Relaxed structures: Al2O3

Films of Al2O3 with (001) faces were cut to different thicknesses. Each has the bulk's composition, and bare surfaces. The in-plane lattice was held at the bulk's, and all atoms relaxed.

The (001) surface of Al2O3 (C2/m), 5.5 Å film, relaxed in PBEsol (VASP):
10
Lattice="6.0823 0 0 -0.7014 2.8355 0 0 0 17.7491" pbc="T T F"
O 3.89 2.467 6.736
O 0.747 1.689 6.978
Al 0.088 0.022 7.289
Al 2.457 2.112 7.613
O 2.716 0.672 8.639
O 5.327 2.822 9.11
Al 5.585 1.381 10.136
Al 2.574 0.637 10.46
O 1.213 1.805 10.771
O 4.153 1.027 11.013

The (001) surface of Al2O3 (C2/m), 10.9 Å film, relaxed in PBEsol (VASP):
20
Lattice="6.0823 0 0 -0.7014 2.8355 0 0 0 23.2172" pbc="T T F"
O 3.978 2.489 6.656
O 0.741 1.688 7.161
Al 0.059 0.015 7.493
Al 2.521 2.128 7.471
O 2.917 0.722 8.475
O 5.113 2.769 9.32
Al 2.567 0.635 10.171
O 1.316 1.83 10.374
Al 5.608 1.387 10.482
O 3.925 0.971 11.26
O 0.067 0.017 11.957
Al 3.765 2.436 12.735
O 1.974 1.993 12.843
Al 1.425 0.353 13.046
O 4.26 1.054 13.897
O 1.075 0.266 14.742
Al 3.933 0.973 15.724
Al 0.77 1.695 15.746
O 2.549 2.135 16.056
O 5.395 1.334 16.561

The (001) surface of Al2O3 (C2/m), 16.4 Å film, relaxed in PBEsol (VASP):
30
Lattice="6.0823 0 0 -0.7014 2.8355 0 0 0 28.6853" pbc="T T F"
O 3.977 2.488 6.664
O 0.737 1.687 7.164
Al 0.057 0.014 7.503
Al 2.516 2.127 7.47
O 2.908 0.719 8.474
O 5.126 2.773 9.333
Al 2.548 0.63 10.166
O 1.329 1.833 10.396
Al 5.633 1.393 10.506
O 3.909 0.967 11.248
O 0.079 0.02 11.947
Al 3.734 2.428 12.636
O 1.93 1.982 12.946
Al 1.338 0.331 13.205
O 4.384 1.084 13.764
O 0.939 0.232 14.922
Al 3.984 0.986 15.481
O 2.691 2.17 15.739
Al 0.887 1.724 16.049
O 5.243 1.297 16.738
O 1.414 0.35 17.437
Al 5.07 2.759 18.18
O 3.292 2.319 18.289
Al 2.775 0.686 18.519
O 5.577 1.38 19.352
O 2.414 0.597 20.211
Al 5.266 1.302 21.182
Al 2.105 2.025 21.215
O 3.884 2.465 21.521
O 0.644 1.664 22.022

The (001) surface of Al2O3 (C2/m), 21.9 Å film, relaxed in PBEsol (VASP):
40
Lattice="6.0823 0 0 -0.7014 2.8355 0 0 0 34.1535" pbc="T T F"
O 3.978 2.489 6.666
O 0.737 1.687 7.165
Al 0.058 0.014 7.505
Al 2.516 2.127 7.471
O 2.908 0.719 8.474
O 5.129 2.773 9.335
Al 2.547 0.63 10.166
O 1.33 1.834 10.399
Al 5.635 1.394 10.508
O 3.908 0.967 11.246
O 0.08 0.02 11.95
Al 3.732 2.428 12.631
O 1.928 1.982 12.95
Al 1.335 0.33 13.214
O 4.383 1.084 13.757
O 0.951 0.235 14.935
Al 3.971 0.982 15.468
O 2.706 2.174 15.75
Al 0.917 1.731 16.071
O 5.226 1.293 16.722
O 1.427 0.353 17.431
Al 5.035 2.75 18.083
O 3.246 2.308 18.403
Al 2.682 0.663 18.686
O 5.703 1.411 19.219
O 2.27 0.562 20.396
Al 5.318 1.315 20.94
O 4.023 2.5 21.204
Al 2.22 2.054 21.522
O 0.491 1.626 22.204
O 2.745 0.679 22.907
Al 1.018 0.252 23.645
O 4.621 2.648 23.755
Al 4.106 1.016 23.988
O 0.823 1.708 24.818
O 3.745 0.926 25.679
Al 0.513 1.631 26.649
Al 3.435 2.354 26.683
O 5.214 2.794 26.988
O 1.974 1.993 27.487
